Relaxed structures: Ga3AlP4

One point defect at a time was put into Ga3AlP4: Ga-on-Al antisite; P vacancy (next to 4 Ga). The perfect cell has 32 atoms. Its lattice was held, and the atoms relaxed.

A neutral Ga-on-Al antisite in Ga3AlP4 (I212121), 32-atom cell, relaxed in r2SCAN:
32
Lattice="-5.4591 5.4586 0 -5.4591 -5.4586 0 2.7295 2.7293 10.9181" pbc="T T T"
P -6.824 -2.731 0
P -9.553 0.002 0
Al -5.458 -1.366 1.366
Ga -8.188 1.367 1.367
Ga -2.73 1.362 1.367
Al -5.46 4.095 1.366
P -4.092 -2.728 2.733
P -6.824 0.001 2.731
P -1.367 -0.001 2.733
P -4.094 2.729 2.731
Ga -2.73 -1.365 4.101
Ga -5.459 1.365 4.098
Ga 0 1.365 4.095
Ga -2.73 4.094 4.097
P -4.096 -0.001 5.462
P -6.822 2.73 5.462
P -1.362 2.73 5.458
P -4.097 5.458 5.458
Ga -5.46 -1.366 6.824
Ga -8.191 1.363 6.82
Ga -2.727 1.366 6.82
Ga -5.458 4.096 6.824
P -1.366 0.002 8.186
P -4.092 2.728 8.185
P 1.366 2.728 8.186
P -1.367 5.46 8.185
Ga -2.73 -1.365 9.55
Ga -2.73 4.094 9.548
Al -5.459 1.365 9.551
Ga 0 1.365 9.55
P -1.364 2.73 10.916
P -4.095 5.458 10.916

A neutral Ga-on-Al antisite in Ga3AlP4 (I212121), 32-atom cell, relaxed in PBEsol:
32
Lattice="-5.4482 5.4469 0 -5.4482 -5.4469 0 2.7241 2.7234 10.8951" pbc="T T T"
P -6.811 -2.729 0
P -9.534 0.005 0
Al -5.447 -1.363 1.363
Ga -8.171 1.365 1.365
Ga -2.725 1.358 1.365
Al -5.45 4.086 1.363
P -4.082 -2.723 2.73
P -6.812 0.002 2.727
P -1.366 0 2.73
P -4.085 2.721 2.727
Ga -2.724 -1.362 4.094
Ga -5.448 1.362 4.09
Ga 0 1.362 4.086
Ga -2.724 4.085 4.089
P -1.359 2.724 5.446
P -4.09 5.446 5.446
P -4.088 -0.001 5.451
P -6.808 2.725 5.451
Ga -5.449 -1.364 6.811
Ga -8.175 1.361 6.804
Ga -2.721 1.363 6.804
Ga -5.447 4.087 6.811
P -1.363 0.002 8.168
P -4.082 2.723 8.166
P 1.363 2.721 8.168
P -1.366 5.447 8.166
Ga -2.724 -1.362 9.528
Al -5.448 1.362 9.531
Ga 0 1.362 9.529
Ga -2.724 4.085 9.528
P -1.36 2.725 10.891
P -4.088 5.445 10.891

A neutral P vacancy (next to 4 Ga) in Ga3AlP4 (I212121), 32-atom cell, spin-polarized, relaxed in r2SCAN:
31
Lattice="-5.4591 5.4586 0 -5.4591 -5.4586 0 2.7295 2.7293 10.9181" pbc="T T T"
P -4.092 0.002 0.025
P -6.818 2.731 0.01
Al -5.483 -1.38 1.383
Ga -8.184 1.363 1.374
Ga -2.71 1.394 1.394
Al -5.449 4.099 1.379
P -4.091 -2.742 2.753
P -6.849 -0.004 2.764
P -1.336 0.012 2.764
P -4.075 2.77 2.776
Ga -2.728 -1.354 4.094
Ga -5.45 1.367 4.082
Ga 0.027 1.362 4.167
Ga -2.776 4.166 4.222
P -6.829 2.719 5.432
P -4.098 0 5.461
P -1.363 2.737 5.489
Ga -8.261 1.277 6.679
Ga -5.452 -1.367 6.84
Ga -2.728 1.358 6.822
Ga -5.443 4.096 6.762
P 1.377 2.685 8.144
P -1.399 5.461 8.148
P -1.34 -0.002 8.161
P -4.085 2.746 8.165
Ga -2.717 -1.392 9.514
Al -5.48 1.373 9.516
Al 0.004 1.369 9.556
Ga -2.72 4.095 9.555
P -4.096 -0.002 10.888
P -6.819 2.73 10.914

A neutral P vacancy (next to 4 Ga) in Ga3AlP4 (I212121), 32-atom cell, spin-polarized, relaxed in PBEsol:
31
Lattice="-5.4482 5.4469 0 -5.4482 -5.4469 0 2.7241 2.7234 10.8951" pbc="T T T"
P -4.088 0.002 0.039
P -6.809 2.72 0.014
Al -5.479 -1.392 1.392
Ga -8.174 1.36 1.377
Ga -2.693 1.394 1.392
Al -5.443 4.09 1.379
P -4.094 -2.758 2.767
P -6.848 -0.011 2.767
P -1.33 0.016 2.77
P -4.068 2.759 2.77
Ga -2.729 -1.355 4.079
Ga -5.443 1.358 4.074
Ga 0.057 1.309 4.217
Ga -2.775 4.141 4.222
P -6.81 2.722 5.415
P -4.091 0 5.451
P -1.358 2.724 5.483
Ga -8.246 1.289 6.659
Ga -5.387 4.147 6.676
Ga -5.446 -1.36 6.827
Ga -2.727 1.359 6.817
P -1.326 -0.004 8.128
P 1.371 2.682 8.127
P -4.085 2.765 8.128
P -1.409 5.451 8.126
Ga -2.7 -1.387 9.483
Al -5.472 1.384 9.48
Al -0.003 1.366 9.539
Ga -2.719 4.081 9.538
P -4.087 -0.001 10.847
P -6.808 2.727 10.891
